Relaxed structures: TiIrPt2

In TiIrPt2, one Pt atom in 16 was replaced by Ni, Ag or Au. All runs used one cell of 32 atoms, in which the atoms and the lattice relaxed.

TiIrPt2 (P4/mmm), relaxed in r2SCAN+rVV10:
{"group": "P4/mmm", "cell": {"a": 3.846, "c": 3.945}, "sites": [["Ir", "1c", 0.5, 0.5, 0], ["Pt", "2e", 0, 0.5, 0.5], ["Ti", "1a", 0, 0, 0]]}

TiIrPt2 (P4/mmm), relaxed in HSE06:
{"group": "P4/mmm", "cell": {"a": 3.842, "c": 3.946}, "sites": [["Ir", "1c", 0.5, 0.5, 0], ["Pt", "2e", 0, 0.5, 0.5], ["Ti", "1a", 0, 0, 0]]}

Ni substituting for Pt in TiIrPt2 (P4/mmm), 1 in 16, relaxed in r2SCAN:
{"group": "Fmmm", "cell": {"a": 7.9, "b": 15.357, "c": 15.408}, "sites": [["Ir", "16k", 0.25, 0.1255, 0.25], ["Ir", "16o", 0.2477, 0.1228, 0], ["Ni", "4a", 0, 0, 0], ["Pt", "4b", 0, 0, 0.5], ["Pt", "8c", 0, 0.25, 0.25], ["Pt", "8h", 0, 0.2494, 0], ["Pt", "8i", 0, 0, 0.2501], ["Pt", "16m", 0, 0.1225, 0.1235], ["Pt", "16m", 0, 0.1252, 0.3751], ["Ti", "16j", 0.25, 0.25, 0.1256], ["Ti", "16n", 0.2471, 0, 0.1231]]}

Ni substituting for Pt in TiIrPt2 (P4/mmm), 1 in 16, relaxed in PBEsol:
{"group": "Fmmm", "cell": {"a": 7.853, "b": 15.289, "c": 15.334}, "sites": [["Ir", "16k", 0.25, 0.1253, 0.25], ["Ir", "16o", 0.2478, 0.1231, 0], ["Ni", "4a", 0, 0, 0], ["Pt", "4b", 0, 0, 0.5], ["Pt", "8c", 0, 0.25, 0.25], ["Pt", "8h", 0, 0.2495, 0], ["Pt", "8i", 0, 0, 0.25], ["Pt", "16m", 0, 0.1228, 0.1235], ["Pt", "16m", 0, 0.1251, 0.3751], ["Ti", "16j", 0.25, 0.25, 0.1255], ["Ti", "16n", 0.247, 0, 0.1232]]}

Ni substituting for Pt in TiIrPt2 (P4/mmm), 1 in 16, relaxed in r2SCAN+rVV10:
{"group": "Fmmm", "cell": {"a": 7.876, "b": 15.308, "c": 15.36}, "sites": [["Ir", "16k", 0.25, 0.1254, 0.25], ["Ir", "16o", 0.2477, 0.1229, 0], ["Ni", "4a", 0, 0, 0], ["Pt", "4b", 0, 0, 0.5], ["Pt", "8c", 0, 0.25, 0.25], ["Pt", "8h", 0, 0.2494, 0], ["Pt", "8i", 0, 0, 0.2501], ["Pt", "16m", 0, 0.1226, 0.1235], ["Pt", "16m", 0, 0.1251, 0.3751], ["Ti", "16j", 0.25, 0.25, 0.1255], ["Ti", "16n", 0.2471, 0, 0.1232]]}

Ni substituting for Pt in TiIrPt2 (P4/mmm), 1 in 16, relaxed in HSE06:
{"group": "Fmmm", "cell": {"a": 7.861, "b": 15.308, "c": 15.362}, "sites": [["Ir", "16k", 0.25, 0.1257, 0.25], ["Ir", "16o", 0.2474, 0.1223, 0.5], ["Ni", "4b", 0, 0, 0.5], ["Pt", "4a", 0, 0, 0], ["Pt", "8c", 0, 0.25, 0.25], ["Pt", "8h", 0, 0.2494, 0.5], ["Pt", "8i", 0, 0, 0.2501], ["Pt", "16m", 0, 0.123, 0.3762], ["Pt", "16m", 0, 0.125, 0.1248], ["Ti", "16j", 0.25, 0.25, 0.1259], ["Ti", "16n", 0.2464, 0, 0.3772]]}

Ag substituting for Pt in TiIrPt2 (P4/mmm), 1 in 16, relaxed in r2SCAN:
{"group": "Fmmm", "cell": {"a": 7.928, "b": 15.419, "c": 15.485}, "sites": [["Ag", "4b", 0, 0, 0.5], ["Ir", "16k", 0.25, 0.125, 0.25], ["Ir", "16o", 0.2485, 0.1261, 0], ["Pt", "4a", 0, 0, 0], ["Pt", "8c", 0, 0.25, 0.25], ["Pt", "8h", 0, 0.2488, 0.5], ["Pt", "8i", 0, 0, 0.2511], ["Pt", "16m", 0, 0.1251, 0.1252], ["Pt", "16m", 0, 0.1251, 0.3748], ["Ti", "16j", 0.25, 0.25, 0.1249], ["Ti", "16n", 0.246, 0, 0.1268]]}

Ag substituting for Pt in TiIrPt2 (P4/mmm), 1 in 16, relaxed in PBEsol:
{"group": "Fmmm", "cell": {"a": 7.881, "b": 15.348, "c": 15.407}, "sites": [["Ag", "4a", 0, 0, 0], ["Ir", "16k", 0.25, 0.1249, 0.25], ["Ir", "16o", 0.2487, 0.126, 0.5], ["Pt", "4b", 0, 0, 0.5], ["Pt", "8c", 0, 0.25, 0.25], ["Pt", "8h", 0, 0.2489, 0], ["Pt", "8i", 0, 0, 0.2491], ["Pt", "16m", 0, 0.1251, 0.3748], ["Pt", "16m", 0, 0.1252, 0.1253], ["Ti", "16j", 0.25, 0.25, 0.125], ["Ti", "16n", 0.2463, 0, 0.3734]]}

Ag substituting for Pt in TiIrPt2 (P4/mmm), 1 in 16, relaxed in r2SCAN+rVV10:
{"group": "Fmmm", "cell": {"a": 7.902, "b": 15.37, "c": 15.436}, "sites": [["Ag", "4b", 0, 0, 0.5], ["Ir", "16k", 0.25, 0.125, 0.25], ["Ir", "16o", 0.2486, 0.126, 0], ["Pt", "4a", 0, 0, 0], ["Pt", "8c", 0, 0.25, 0.25], ["Pt", "8h", 0, 0.2488, 0.5], ["Pt", "8i", 0, 0, 0.251], ["Pt", "16m", 0, 0.1251, 0.1252], ["Pt", "16m", 0, 0.1251, 0.3748], ["Ti", "16j", 0.25, 0.25, 0.125], ["Ti", "16n", 0.2462, 0, 0.1266]]}

Ag substituting for Pt in TiIrPt2 (P4/mmm), 1 in 16, relaxed in HSE06:
{"group": "Fmmm", "cell": {"a": 7.9, "b": 15.359, "c": 15.429}, "sites": [["Ag", "4b", 0, 0, 0.5], ["Ir", "16k", 0.25, 0.1249, 0.25], ["Ir", "16o", 0.2482, 0.1264, 0], ["Pt", "4a", 0, 0, 0], ["Pt", "8c", 0, 0.25, 0.25], ["Pt", "8h", 0, 0.2487, 0.5], ["Pt", "8i", 0, 0, 0.2513], ["Pt", "16m", 0, 0.1249, 0.1253], ["Pt", "16m", 0, 0.125, 0.3747], ["Ti", "16j", 0.25, 0.25, 0.1249], ["Ti", "16n", 0.2459, 0, 0.1269]]}

Au substituting for Pt in TiIrPt2 (P4/mmm), 1 in 16, relaxed in r2SCAN:
{"group": "Fmmm", "cell": {"a": 7.928, "b": 15.434, "c": 15.484}, "sites": [["Au", "4a", 0, 0, 0], ["Ir", "16k", 0.25, 0.1248, 0.25], ["Ir", "16o", 0.2488, 0.1261, 0.5], ["Pt", "4b", 0, 0, 0.5], ["Pt", "8c", 0, 0.25, 0.25], ["Pt", "8h", 0, 0.2495, 0], ["Pt", "8i", 0, 0, 0.2492], ["Pt", "16m", 0, 0.125, 0.3748], ["Pt", "16m", 0, 0.1258, 0.1256], ["Ti", "16j", 0.25, 0.25, 0.1248], ["Ti", "16n", 0.2463, 0, 0.3732]]}

Au substituting for Pt in TiIrPt2 (P4/mmm), 1 in 16, relaxed in PBEsol:
{"group": "Fmmm", "cell": {"a": 7.881, "b": 15.363, "c": 15.408}, "sites": [["Au", "4a", 0, 0, 0], ["Ir", "16k", 0.25, 0.1249, 0.25], ["Ir", "16o", 0.2488, 0.126, 0.5], ["Pt", "4b", 0, 0, 0.5], ["Pt", "8c", 0, 0.25, 0.25], ["Pt", "8h", 0, 0.2495, 0], ["Pt", "8i", 0, 0, 0.2494], ["Pt", "16m", 0, 0.125, 0.3748], ["Pt", "16m", 0, 0.1258, 0.1256], ["Ti", "16j", 0.25, 0.25, 0.1249], ["Ti", "16n", 0.2465, 0, 0.3733]]}

Au substituting for Pt in TiIrPt2 (P4/mmm), 1 in 16, relaxed in r2SCAN+rVV10:
{"group": "Fmmm", "cell": {"a": 7.902, "b": 15.385, "c": 15.435}, "sites": [["Au", "4a", 0, 0, 0], ["Ir", "16k", 0.25, 0.1249, 0.25], ["Ir", "16o", 0.2488, 0.126, 0.5], ["Pt", "4b", 0, 0, 0.5], ["Pt", "8c", 0, 0.25, 0.25], ["Pt", "8h", 0, 0.2495, 0], ["Pt", "8i", 0, 0, 0.2493], ["Pt", "16m", 0, 0.125, 0.3748], ["Pt", "16m", 0, 0.1258, 0.1256], ["Ti", "16j", 0.25, 0.25, 0.1248], ["Ti", "16n", 0.2465, 0, 0.3733]]}

Au substituting for Pt in TiIrPt2 (P4/mmm), 1 in 16, relaxed in HSE06:
{"group": "Fmmm", "cell": {"a": 7.898, "b": 15.374, "c": 15.43}, "sites": [["Au", "4a", 0, 0, 0], ["Ir", "16k", 0.25, 0.1248, 0.25], ["Ir", "16o", 0.2486, 0.1262, 0.5], ["Pt", "4b", 0, 0, 0.5], ["Pt", "8c", 0, 0.25, 0.25], ["Pt", "8h", 0, 0.2494, 0], ["Pt", "8i", 0, 0, 0.2491], ["Pt", "16m", 0, 0.1248, 0.3748], ["Pt", "16m", 0, 0.1258, 0.1256], ["Ti", "16j", 0.25, 0.25, 0.1247], ["Ti", "16n", 0.2463, 0, 0.373]]}
